Relaxed structures: YH3O3

In YH3O3, one Y atom in 4 was replaced by Ca, Sc or La. All runs used one cell of 28 atoms, in which the atoms and the lattice relaxed.

Ca substituting for Y in YH3O3 (P63), 1 in 4, spin-polarized, relaxed in PBEsol (VASP):
{"group": "P3", "cell": {"a": 6.209, "c": 7.009}, "sites": [["Ca", "1b", "1/3", "2/3", 0.4083], ["H", "3d", 0.1332, 0.2719, 0.6727], ["H", "3d", 0.1371, 0.2844, 0.1887], ["H", "3d", 0.2812, 0.1449, 0.9333], ["H", "3d", 0.2813, 0.164, 0.4248], ["O", "3d", 0.0752, 0.6919, 0.1402], ["O", "3d", 0.0767, 0.6882, 0.6578], ["O", "3d", 0.3852, 0.089, 0.3993], ["O", "3d", 0.3948, 0.0831, 0.9003], ["Y", "1b", "1/3", "2/3", 0.9059], ["Y", "1c", "2/3", "1/3", 0.1566], ["Y", "1c", "2/3", "1/3", 0.6566]]}

Sc substituting for Y in YH3O3 (P63), 1 in 4, relaxed in PBEsol (VASP):
{"group": "P3", "cell": {"a": 6.22, "c": 6.796}, "sites": [["H", "3d", 0.133, 0.2913, 0.6401], ["H", "3d", 0.1331, 0.2915, 0.1901], ["H", "3d", 0.2679, 0.1376, 0.9154], ["H", "3d", 0.2816, 0.1619, 0.4149], ["O", "3d", 0.0923, 0.6873, 0.6484], ["O", "3d", 0.0924, 0.6877, 0.1761], ["O", "3d", 0.3862, 0.085, 0.4121], ["O", "3d", 0.3917, 0.0845, 0.9121], ["Sc", "1b", "1/3", "2/3", 0.4129], ["Y", "1b", "1/3", "2/3", 0.913], ["Y", "1c", "2/3", "1/3", 0.1653], ["Y", "1c", "2/3", "1/3", 0.6601]]}

La substituting for Y in YH3O3 (P63), 1 in 4, relaxed in PBEsol (VASP):
{"group": "P3", "cell": {"a": 6.252, "c": 7.156}, "sites": [["H", "3d", 0.1341, 0.2724, 0.6945], ["H", "3d", 0.1343, 0.8624, 0.1695], ["H", "3d", 0.2803, 0.1508, 0.435], ["H", "3d", 0.2881, 0.1489, 0.9301], ["La", "1b", "1/3", "2/3", 0.4046], ["O", "3d", 0.0749, 0.6903, 0.134], ["O", "3d", 0.0771, 0.693, 0.6591], ["O", "3d", 0.3935, 0.0924, 0.3985], ["O", "3d", 0.3963, 0.0824, 0.8979], ["Y", "1b", "1/3", "2/3", 0.9039], ["Y", "1c", "2/3", "1/3", 0.154], ["Y", "1c", "2/3", "1/3", 0.6606]]}
